Orthorhombic Ga5N4Sb from first principles

Ga5N4Sb was derived from Al5N4As (Imm2; itself made from AlN by substitution) by replacing Al by Ga, then replacing As by Sb.

Method
r2SCAN: meta-GGA DFT (our DFT code), gave the structure
HSE06: hybrid DFT (our DFT code), relaxed for itself
PBEsol: plane-wave DFT (our DFT code), relaxed for itself

Computing times, on virtual CPUs of a shared AMD EPYC server
Method | k-points | One run
r2SCAN (our DFT code) | 9×9×9 | 2.2 min on 1 CPU
PBEsol (our DFT code) | 9×9×9 | 94 s on 1 CPU
r2SCAN+SOC (our DFT code) | 9×9×9 | 1.7 min on 4 CPUs
TASK (VASP) | 9×9×9 | not given
HSE06 (our DFT code) | 9×9×9 | 62 s on 16 CPUs
One run is the wall time to compute the 10-atom cell from scratch, at fixed geometry with those k-points, plus any analysis of its bands, orbitals and charges, which differs between methods.

HSE06 tends to make a metal's bands too wide and its moments too large, so a GGA is often nearer to measurement. The density of states is a broadened average over interpolated bands, and can be 20% or more from the value at the Fermi level itself.

Structure
{"space_group": "Imm2 (No. 44)", "abc_angstrom": [3.198, 18.3, 4.736], "angles": [90, 90, 90], "sites": [["N", "4d", 0, 0.3782, 0.7594], ["N", "4d", 0, 0.2095, 0.7627], ["Ga", "4d", 0, 0.1302, 0.0327], ["Ga", "4d", 0, 0.2963, 0.0212], ["Ga", "2b", 0.5, 0, 0.3152], ["Sb", "2a", 0, 0, 0.7828]]}

Properties
Property | Method and value
Formation energy (eV/atom) | r2SCAN gives −0.288, HSE06 gives −0.207, PBEsol gives −0.262
Volume per atom (Å³) | r2SCAN gives 13.86, HSE06 gives 13.85, PBEsol gives 13.79
Bulk modulus (GPa) | PBEsol gives 121
Density of states at E_F (states/eV per atom) | r2SCAN gives 0.10, HSE06 gives 0.09, PBEsol gives 0.11
Highest phonon at Γ (cm⁻¹) | r2SCAN gives 663, PBEsol gives 648

It has no band gap in r2SCAN, and the states at the Fermi level are mainly N p, Ga s and Ga p. It has none in HSE06 either.

Stability
At 0 K, r2SCAN finds no imaginary vibration at the zone centre.